VWO5 (Pnma)

The starting structure is that of WPO5 (Pna21), with P replaced by V.

Method
VASP relaxed the atoms and the lattice in PBE+U, with PBE PAW potentials (O, V_pv, W_sv), a 520 eV cutoff, Gaussian smearing of 0.05 eV, U = 3.25 eV on V d, U = 6.2 eV on W d and 2×3×4 k-points along the computed cell's own vectors. r2SCAN was run once at that geometry, with no U, from the same starting spins. The spins are collinear and spin–orbit coupling is left out, so no moment has an orbital part. An atom's moment is the part within a sphere round it, so the atoms' moments needn't add up to the cell's. In a test, such moments on V to Ni lay typically 0.2 to 0.4 μB from measured ordered moments. In a test, a search of spin orders like the one below ended with antiparallel spins for three in four known antiferromagnets, and with parallel ones for seven in eight ferromagnets.

Computing times, on virtual CPUs of a shared Intel Xeon server
Method | k-points | Work | Runs | Total CPU time
PBE+U (VASP) | 2×3×4 | 1 cell of 28 atoms, relaxed | 9 | 12 h
r2SCAN (VASP) | 2×3×4 | 1 cell of 28 atoms, fixed geometry | 1 | 91 min
A total includes any relaxation, mostly from another method's geometry, and further runs for band edges, spin states, other properties or references, whose cells and meshes can differ.

In a metal, r2SCAN tends to overstate moments. The PBE+U formation energy is against the pure elements, each relaxed by the same method but with no U on V or W. It includes the fitted corrections of Wang et al. (2021) that the Materials Project uses: −0.687 eV for each O, −1.700 eV for each V and −4.438 eV for each W. In a test on known compounds, such values lay typically 0.05 eV per atom from measured enthalpies, and over 0.18 in one case of ten. It doesn't show whether the crystal is stable against other compounds.

Structure
The crystal is orthorhombic (Pnma). Its 28-atom cell in POSCAR format:
VWO5
1.0
11.9998 0 0
0 7.0709 0
0 0 5.5317
O V W
20 4 4
Direct
0.5 0 0.2603
0.5 0 0.7603
0 0.5 0.2603
0 0.5 0.7603
0.6163 0.6665 0.2547
0.3837 0.3335 0.7547
0.1163 0.8335 0.2547
0.8837 0.1665 0.7547
0.8026 0.4727 0.5103
0.1974 0.5273 0.0103
0.3026 0.0273 0.5103
0.6974 0.9727 0.0103
0.9188 0.8075 0.0103
0.0812 0.1925 0.5103
0.4188 0.6925 0.0103
0.5812 0.3075 0.5103
0.8837 0.1665 0.2659
0.1163 0.8335 0.7659
0.3837 0.3335 0.2659
0.6163 0.6665 0.7659
0.6569 0.5278 0.5103
0.3431 0.4722 0.0103
0.1569 0.9722 0.5103
0.8431 0.0278 0.0103
0.9433 0.3356 0.5103
0.0567 0.6644 0.0103
0.4433 0.1644 0.5103
0.5567 0.8356 0.0103

Spin moments in μB, in the same order of atoms:
PBE+U: −0.03 −0.03 −0.03 −0.03 −0.05 −0.05 −0.05 −0.05 −0.04 −0.04 −0.04 −0.04 −0.04 −0.04 −0.04 −0.04 −0.05 −0.05 −0.05 −0.05 0.90 0.90 0.90 0.90 0.26 0.26 0.26 0.26
r2SCAN: −0.01 −0.01 −0.01 −0.01 −0.04 −0.04 −0.04 −0.04 −0.03 −0.03 −0.03 −0.03 −0.04 −0.04 −0.04 −0.04 −0.04 −0.04 −0.04 −0.04 0.70 0.70 0.70 0.70 0.34 0.34 0.34 0.34

Results
Property | Method and value
Net spin moment of the 28-atom cell | PBE+U gives 4.00 μB, r2SCAN gives 3.85 μB
Formation energy | PBE+U gives −2.260 eV/atom
Volume | PBE+U gives 16.76 Å³ per atom

In PBE+U the state given has parallel spins, and no gap or one of under 0.1 eV. Its spins started with sizes of 3 μB on V and 0.6 μB on W. The crystal was first relaxed from a start with parallel spins, and two other patterns of signs were then tried at that geometry. The first state is the one given. The nearest other had antiparallel spins that cancel, and lay 10 meV per atom of V above it. An order that wasn't tried may lie lower. The relaxation kept the symmetry of the atoms and their starting spins. Any distortions of under 0.02 Å were then averaged out. The crystal started in the space group Pna21 and ended in Pnma.